Relaxed structures from a DFT study of interstitial Na in As2Se3 (C2/m)

They can include metastable forms and reference structures, such as a clean host or a free molecule. Learned potentials proposed many of the starting structures, and made any amorphous part.

A periodic cell (20 As, 1 Na and 30 Se atoms, charge +1), relaxed in r2SCAN+rVV10:
51
Lattice="-0.8078 0 9.4708 6.8407 -9.333 0.0162 6.8407 9.333 0.0162" pbc="T T T"
Na 6.848 -3.733 0.019
Se 4.876 -5.654 0.349
Se 11.897 0.045 0.329
Se 5.052 1.825 0.31
Se 5.125 5.6 0.343
Se 4.877 -1.809 0.352
As 2.574 -1.844 1.337
As 9.564 0.015 1.324
As 2.72 1.851 1.311
As 9.739 -3.732 1.405
As 9.414 3.714 1.353
Se 7.094 -7.389 2.721
Se 7.098 -0.075 2.719
Se 6.987 3.704 2.738
Se 6.987 7.496 2.741
Se 7.08 -3.735 2.913
Se 3.355 -3.733 3.169
Se 10.353 -1.865 3.233
Se 3.386 -0.027 3.208
Se 10.222 1.89 3.223
Se 3.511 3.732 3.215
As 1.141 0.03 4.056
As 7.978 1.838 4.073
As 7.976 5.599 4.08
As 8.12 -5.621 4.155
As 8.121 -1.847 4.152
As 4.753 -5.621 5.345
As 4.752 -1.847 5.35
As 11.736 0.03 5.448
As 4.899 1.837 5.434
As 4.901 5.6 5.427
Se 9.521 -3.731 6.338
Se 2.522 -1.864 6.272
Se 9.492 -0.027 6.299
Se 2.654 1.893 6.282
Se 9.365 3.731 6.292
Se 5.785 -3.735 6.595
Se 5.774 -7.39 6.784
Se 5.777 -0.078 6.787
Se 5.891 3.703 6.767
Se 5.889 7.496 6.764
As 3.137 -3.735 8.106
As 10.301 -1.843 8.169
As 3.311 0.013 8.181
As 10.153 1.848 8.198
As 3.46 3.709 8.151
Se 8.001 -5.661 9.154
Se 8.001 -1.808 9.152
Se 0.979 0.04 9.18
Se 7.821 1.823 9.197
Se 7.747 5.598 9.167

A periodic cell (20 As, 1 Na and 30 Se atoms, charge -1), relaxed in r2SCAN+rVV10:
51
Lattice="-0.8078 0 9.4708 6.8407 -9.333 0.0162 6.8407 9.333 0.0162" pbc="T T T"
Na 6.845 -3.734 0.022
Se 11.947 0.063 0.246
Se 5.105 1.805 0.23
Se 4.853 -5.637 0.269
Se 4.854 -1.825 0.27
Se 5.203 5.6 0.265
As 2.689 1.835 1.344
As 9.739 -3.737 1.403
As 2.498 -1.843 1.356
As 9.531 0.035 1.36
As 9.337 3.706 1.377
Se 7.111 -7.39 2.836
Se 7.111 -0.078 2.837
Se 7.121 -3.733 2.935
Se 6.998 3.694 2.87
Se 7.001 7.503 2.872
Se 3.384 -3.734 3.172
Se 3.415 -0.027 3.213
Se 10.26 1.894 3.233
Se 3.53 3.731 3.248
Se 10.375 -1.866 3.267
As 8.124 -5.612 4.241
As 8.129 -1.858 4.241
As 1.185 0.022 4.181
As 8.026 1.841 4.194
As 8.055 5.597 4.209
As 4.746 -5.608 5.266
As 4.744 -1.855 5.266
As 11.691 0.026 5.323
As 4.855 1.843 5.311
As 4.82 5.603 5.294
Se 2.498 -1.863 6.239
Se 9.492 -3.733 6.335
Se 9.461 -0.028 6.292
Se 2.621 1.896 6.275
Se 9.34 3.73 6.256
Se 5.749 -3.731 6.576
Se 5.876 3.696 6.635
Se 5.876 7.505 6.633
Se 5.764 -7.389 6.668
Se 5.763 -0.077 6.671
As 3.139 -3.736 8.103
As 10.379 -1.841 8.148
As 3.341 0.035 8.145
As 3.537 3.706 8.132
As 10.187 1.833 8.159
Se 8.02 -5.642 9.233
Se 8.022 -1.824 9.233
Se 7.672 5.595 9.246
Se 0.927 0.059 9.26
Se 7.77 1.804 9.276

A periodic cell (40 As, 1 Na and 60 Se atoms, charge +1), relaxed in r2SCAN+rVV10:
101
Lattice="-13.6814 0 -0.0324 -6.0329 9.333 -9.487 -6.0329 -9.333 -9.487" pbc="T T T"
Se -13.909 -0.029 -18.664
As -16.257 -0.026 -17.67
Se -11.816 -1.869 -16.277
Se -18.686 -0.022 -16.222
Se -11.814 1.874 -16.237
Se -15.43 -1.865 -15.805
Se -22.267 -0.006 -15.8
Se -15.487 1.881 -15.815
As -10.839 -3.733 -14.886
As -17.659 -1.877 -14.851
As -10.842 0.002 -14.886
As -17.707 1.858 -14.841
As -10.79 3.706 -14.82
As -14.086 -3.733 -13.66
As -20.983 -1.84 -13.674
As -14.066 0.008 -13.653
As -20.93 1.864 -13.608
As -14.113 3.742 -13.643
Se -16.3 -3.733 -12.668
Se -9.527 -1.877 -12.651
Se -16.286 -0.015 -12.68
Se -9.505 1.872 -12.694
Se -16.343 3.732 -12.689
Se -9.507 5.6 -12.687
Se -9.526 -5.589 -12.65
Se -19.901 -3.735 -12.42
Se -13.044 -5.608 -12.31
Se -13.046 -1.858 -12.309
Se -19.958 -0.007 -12.257
Se -13.086 1.887 -12.272
Se -13.111 5.6 -12.262
Se -19.957 3.735 -12.217
As -15.487 -5.631 -10.856
As -8.898 -3.734 -10.901
As -15.486 -1.837 -10.855
As -8.745 -7.511 -10.774
As -8.745 0.043 -10.775
As -15.516 1.893 -10.825
As -8.735 3.748 -10.797
As -15.541 5.6 -10.826
As -8.735 7.452 -10.797
Se -17.789 -5.723 -9.9
Se -11.108 -3.734 -9.862
Se -17.789 -1.747 -9.898
Se -11.085 -7.5 -9.811
Se -11.085 0.034 -9.811
Se -17.864 1.896 -9.831
Se -11.077 3.749 -9.802
Se -17.881 5.6 -9.819
Se -11.077 7.45 -9.802
Na -19.712 -3.735 -9.519
Se -14.655 -7.5 -9.197
Se -14.656 0.033 -9.197
Se -7.876 1.896 -9.177
Se -14.663 3.75 -9.205
Se -7.859 5.6 -9.188
Se -14.663 7.45 -9.205
Se -7.953 -5.72 -9.11
Se -14.633 -3.732 -9.145
Se -7.951 -1.744 -9.107
As -16.994 -7.51 -8.233
As -10.256 -5.63 -8.152
As -10.254 -1.836 -8.152
As -16.995 0.044 -8.234
As -10.223 1.893 -8.184
As -17.005 3.747 -8.21
As -10.199 5.6 -8.181
As -17.005 7.452 -8.21
As -16.843 -3.732 -8.106
Se -5.784 -0.006 -6.751
Se -5.783 3.737 -6.791
Se -12.694 -5.608 -6.697
Se -12.695 -1.858 -6.697
Se -12.653 1.889 -6.736
Se -12.629 5.6 -6.746
Se -5.84 -3.732 -6.586
Se -16.213 -5.59 -6.357
Se -16.214 -1.878 -6.358
Se -9.44 -3.733 -6.34
Se -9.455 -0.016 -6.327
Se -16.235 1.871 -6.315
Se -9.397 3.731 -6.318
Se -16.232 5.599 -6.32
As -11.677 0.008 -5.355
As -4.809 1.863 -5.401
As -11.627 3.742 -5.365
As -11.654 -3.734 -5.347
As -4.758 -1.839 -5.333
As -8.08 -1.874 -4.155
As -8.03 1.859 -4.165
As -14.948 3.705 -4.187
As -14.901 -3.733 -4.12
As -14.897 0.004 -4.119
Se -10.31 -1.865 -3.202
Se -3.473 -0.005 -3.206
Se -10.252 1.882 -3.194
Se -7.053 -0.022 -2.784
Se -13.923 1.873 -2.769
Se -13.924 -1.87 -2.729
As -9.484 -0.026 -1.336
Se -11.831 -0.03 -0.344

A periodic cell (20 As, 1 Na and 30 Se atoms, charge +1), relaxed in r2SCAN+rVV10:
51
Lattice="-0.8078 0 9.4708 6.8407 -9.333 0.0162 6.8407 9.333 0.0162" pbc="T T T"
Se 4.927 5.6 0.15
Se 5.114 -5.626 0.265
Se 5.114 -1.838 0.263
Se 11.812 -0.035 0.338
Se 4.973 1.901 0.321
As 9.339 -3.729 1.164
As 2.796 -1.87 1.3
As 2.662 1.837 1.334
As 9.635 3.739 1.318
As 9.501 0.028 1.352
Se 6.992 -3.734 2.602
Se 7.04 -7.525 2.761
Se 7.034 0.06 2.759
Se 7.278 3.705 2.772
Se 7.283 7.498 2.772
Na 5.249 5.608 2.861
Se 3.634 -3.735 3.195
Se 10.145 -1.8 3.215
Se 3.516 0.054 3.204
Se 10.354 1.811 3.22
Se 3.305 3.666 3.196
As 7.915 -5.582 4.037
As 7.913 -1.883 4.035
As 1.307 0.04 4.154
As 8.143 1.827 4.168
As 8.309 5.601 4.175
As 4.866 -5.617 5.404
As 4.864 -1.849 5.406
As 11.633 -0.002 5.409
As 4.789 1.867 5.391
As 4.821 5.6 5.616
Se 9.372 -3.733 6.282
Se 2.629 -1.876 6.277
Se 9.389 0.02 6.283
Se 2.545 1.847 6.266
Se 9.472 3.741 6.293
Se 5.809 -7.516 6.758
Se 5.819 -3.734 6.767
Se 5.809 0.048 6.759
Se 5.738 3.695 6.878
Se 5.739 7.504 6.881
As 3.239 3.693 8.143
As 3.426 -3.734 8.187
As 10.08 -1.83 8.158
As 3.349 0.006 8.174
As 10.191 1.858 8.192
Se 7.743 -5.636 9.159
Se 7.741 -1.831 9.155
Se 1.031 -0.071 9.174
Se 7.873 1.932 9.19
Se 7.932 5.6 9.24

A periodic cell (20 As, 1 Na and 30 Se atoms, charge +1), relaxed in HSE06:
51
Lattice="-0.8078 0 9.4708 6.8407 -9.333 0.0162 6.8407 9.333 0.0162" pbc="T T T"
Na 6.842 -3.732 0.021
Se 11.846 -0.001 0.296
Se 5.004 1.868 0.277
Se 4.939 -5.756 0.402
Se 4.941 -1.704 0.405
Se 5.026 5.6 0.351
As 2.657 1.844 1.233
As 9.499 0.022 1.25
As 2.685 -1.844 1.369
As 9.525 3.716 1.383
As 9.756 -3.728 1.537
Se 7.085 -7.411 2.731
Se 7.087 -0.053 2.733
Se 7.028 3.744 2.753
Se 7.026 7.455 2.752
Se 7.051 -3.733 2.933
Se 3.431 -3.734 3.195
Se 10.332 -1.905 3.189
Se 3.49 3.773 3.171
Se 3.363 -0.039 3.261
Se 10.204 1.902 3.275
As 1.124 0.017 4.046
As 8.107 -5.62 4.137
As 8.108 -1.846 4.135
As 7.967 1.851 4.066
As 8.024 5.601 4.077
As 4.768 -5.62 5.369
As 4.766 -1.849 5.372
As 4.91 1.85 5.443
As 4.853 5.6 5.433
As 11.752 0.015 5.461
Se 9.513 -0.037 6.243
Se 2.672 1.904 6.225
Se 9.443 -3.732 6.312
Se 2.543 -1.907 6.319
Se 9.386 3.772 6.335
Se 5.823 -3.735 6.576
Se 5.787 -7.412 6.775
Se 5.788 -0.055 6.776
Se 5.852 3.744 6.752
Se 5.853 7.454 6.755
As 3.119 -3.736 7.975
As 10.191 -1.85 8.137
As 3.348 3.712 8.121
As 3.376 0.019 8.251
As 10.217 1.841 8.27
Se 7.934 -5.762 9.098
Se 7.935 -1.708 9.097
Se 1.028 -0.005 9.212
Se 7.87 1.867 9.228
Se 7.845 5.599 9.155

A periodic cell (20 As, 1 Na and 30 Se atoms, net moment 1 μB), relaxed in HSE06:
51
Lattice="-0.8078 0 9.4708 6.8407 -9.333 0.0162 6.8407 9.333 0.0162" pbc="T T T"
Na 6.843 -3.733 0.018
Se 11.841 0.02 0.339
Se 5 1.849 0.321
Se 4.898 -5.719 0.432
Se 4.9 -1.744 0.432
Se 5.045 5.6 0.365
As 2.678 1.865 1.238
As 9.517 0.003 1.254
As 2.636 -1.841 1.373
As 9.476 3.711 1.39
As 9.746 -3.731 1.49
Se 7.04 -7.385 2.694
Se 7.04 -0.082 2.694
Se 6.961 3.728 2.699
Se 6.961 7.471 2.699
Se 7.029 -3.733 2.917
Se 3.317 -3.734 3.177
Se 10.286 -1.896 3.182
Se 3.285 -0.03 3.236
Se 3.445 3.763 3.165
Se 10.125 1.896 3.251
As 1.037 0.035 3.988
As 7.876 1.834 4.004
As 7.89 5.601 4.005
As 8.051 -5.639 4.086
As 8.051 -1.826 4.086
As 4.824 -5.641 5.42
As 4.824 -1.828 5.42
As 11.84 0.032 5.518
As 4.998 1.832 5.501
As 4.985 5.598 5.5
Se 9.559 -3.733 6.33
Se 2.589 -1.896 6.325
Se 9.591 -0.03 6.27
Se 2.75 1.897 6.253
Se 9.43 3.762 6.34
Se 5.845 -3.734 6.59
Se 5.835 -7.385 6.813
Se 5.834 -0.081 6.813
Se 5.914 3.729 6.807
Se 5.915 7.471 6.807
As 3.129 -3.737 8.019
As 10.239 -1.844 8.132
As 3.398 3.708 8.118
As 3.356 0 8.25
As 10.198 1.863 8.268
Se 7.975 -5.724 9.072
Se 7.976 -1.746 9.072
Se 7.83 5.599 9.142
Se 1.034 0.017 9.168
Se 7.874 1.847 9.184

A periodic cell (20 As, 1 Na and 30 Se atoms, charge +1), relaxed in DD-RSH-CAM:
51
Lattice="-0.8078 0 9.4708 6.8407 -9.333 0.0162 6.8407 9.333 0.0162" pbc="T T T"
Na 6.844 -3.733 0.02
Se 4.86 -5.673 0.332
Se 4.862 -1.791 0.334
Se 11.88 0.045 0.3
Se 5.038 1.824 0.283
Se 5.101 5.6 0.336
As 2.592 -1.844 1.345
As 9.568 0.021 1.325
As 2.727 1.847 1.311
As 9.746 -3.732 1.423
As 9.431 3.714 1.361
Se 7.121 -7.402 2.739
Se 7.124 -0.064 2.738
Se 7.014 3.715 2.758
Se 7.014 7.484 2.76
Se 7.117 -3.734 2.889
Se 3.379 -3.733 3.184
Se 10.37 -1.877 3.218
Se 3.391 -0.038 3.219
Se 10.231 1.901 3.235
Se 3.529 3.744 3.2
As 8.146 -5.612 4.144
As 8.146 -1.856 4.144
As 1.156 0.021 4.067
As 7.996 1.846 4.084
As 7.998 5.599 4.099
As 4.727 -5.612 5.358
As 4.728 -1.856 5.36
As 11.721 0.021 5.437
As 4.882 1.847 5.422
As 4.878 5.6 5.407
Se 9.497 -3.732 6.323
Se 2.504 -1.876 6.287
Se 9.486 -0.038 6.289
Se 2.647 1.904 6.271
Se 9.346 3.743 6.305
Se 5.751 -3.735 6.621
Se 5.864 3.716 6.748
Se 5.863 7.484 6.746
Se 5.751 -7.402 6.766
Se 5.751 -0.064 6.767
As 3.13 -3.736 8.087
As 3.443 3.71 8.146
As 10.283 -1.846 8.162
As 3.307 0.018 8.179
As 10.148 1.844 8.195
Se 8.014 -5.679 9.171
Se 8.014 -1.791 9.17
Se 0.995 0.041 9.207
Se 7.836 1.824 9.223
Se 7.772 5.599 9.174

A periodic cell (20 As, 1 Na and 30 Se atoms, net moment 1 μB), relaxed in DD-RSH-CAM:
51
Lattice="-0.8078 0 9.4708 6.8407 -9.333 0.0162 6.8407 9.333 0.0162" pbc="T T T"
Na 6.842 -3.733 0.017
Se 11.865 0.033 0.326
Se 5.024 1.835 0.31
Se 5.079 5.6 0.349
Se 4.888 -5.698 0.402
Se 4.889 -1.764 0.402
As 9.545 -0.001 1.278
As 2.706 1.87 1.262
As 2.614 -1.838 1.363
As 9.454 3.708 1.38
As 9.752 -3.73 1.452
Se 7.079 -7.36 2.686
Se 7.079 -0.107 2.685
Se 6.979 3.72 2.696
Se 6.979 7.479 2.696
Se 7.072 -3.733 2.908
Se 3.312 -3.734 3.185
Se 10.331 -1.889 3.182
Se 3.303 -0.025 3.237
Se 3.489 3.755 3.165
Se 10.142 1.89 3.253
As 1.045 0.053 3.993
As 7.884 1.817 4.009
As 7.884 5.603 4.016
As 8.1 -5.626 4.101
As 8.1 -1.839 4.101
As 4.775 -5.628 5.405
As 4.775 -1.841 5.405
As 11.832 0.049 5.513
As 4.99 1.813 5.497
As 4.992 5.597 5.49
Se 9.564 -3.733 6.321
Se 2.545 -1.889 6.324
Se 9.574 -0.025 6.269
Se 2.732 1.891 6.251
Se 9.385 3.755 6.34
Se 5.803 -3.734 6.598
Se 5.796 -7.36 6.821
Se 5.796 -0.107 6.821
Se 5.896 3.721 6.811
Se 5.896 7.479 6.81
As 3.124 -3.737 8.056
As 10.261 -1.841 8.143
As 3.42 3.704 8.129
As 3.329 -0.005 8.226
As 10.17 1.867 8.243
Se 7.985 -5.703 9.103
Se 7.986 -1.767 9.103
Se 1.01 0.03 9.181
Se 7.851 1.834 9.197
Se 7.795 5.599 9.157

A periodic cell (20 As and 30 Se atoms), relaxed in HSE06:
50
Lattice="-0.8078 0 9.4708 6.8407 -9.333 0.0162 6.8407 9.333 0.0162" pbc="T T T"
Se 4.984 -5.603 0.298
Se 4.984 -1.86 0.298
Se 11.836 0.015 0.299
Se 4.995 1.853 0.281
Se 5.014 5.6 0.303
As 2.709 -1.86 1.329
As 9.527 -0.004 1.291
As 2.685 1.872 1.274
As 9.549 3.73 1.344
As 9.604 -3.732 1.369
Se 7.103 -7.449 2.73
Se 7.104 -0.018 2.731
Se 7.087 3.737 2.745
Se 7.087 7.463 2.744
Se 7.116 -3.733 2.754
Se 3.443 -3.734 3.183
Se 10.309 -1.883 3.206
Se 3.427 -0.013 3.207
Se 10.269 1.878 3.224
Se 3.468 3.749 3.19
As 8.086 -5.599 4.083
As 8.086 -1.868 4.084
As 1.205 0.008 4.057
As 8.047 1.858 4.074
As 8.062 5.6 4.089
As 4.789 -5.599 5.416
As 4.788 -1.868 5.416
As 11.67 0.008 5.443
As 4.83 1.858 5.428
As 4.813 5.6 5.411
Se 9.432 -3.733 6.317
Se 2.565 -1.882 6.294
Se 9.447 -0.012 6.293
Se 2.606 1.88 6.275
Se 9.407 3.75 6.31
Se 5.758 -3.733 6.745
Se 5.771 -7.449 6.77
Se 5.77 -0.018 6.771
Se 5.789 3.736 6.756
Se 5.788 7.462 6.756
As 3.271 -3.735 8.133
As 10.166 -1.865 8.172
As 3.348 -0.007 8.207
As 10.189 1.87 8.224
As 3.325 3.727 8.156
Se 7.891 -5.606 9.201
Se 7.891 -1.863 9.202
Se 1.038 0.013 9.202
Se 7.879 1.851 9.218
Se 7.861 5.598 9.198
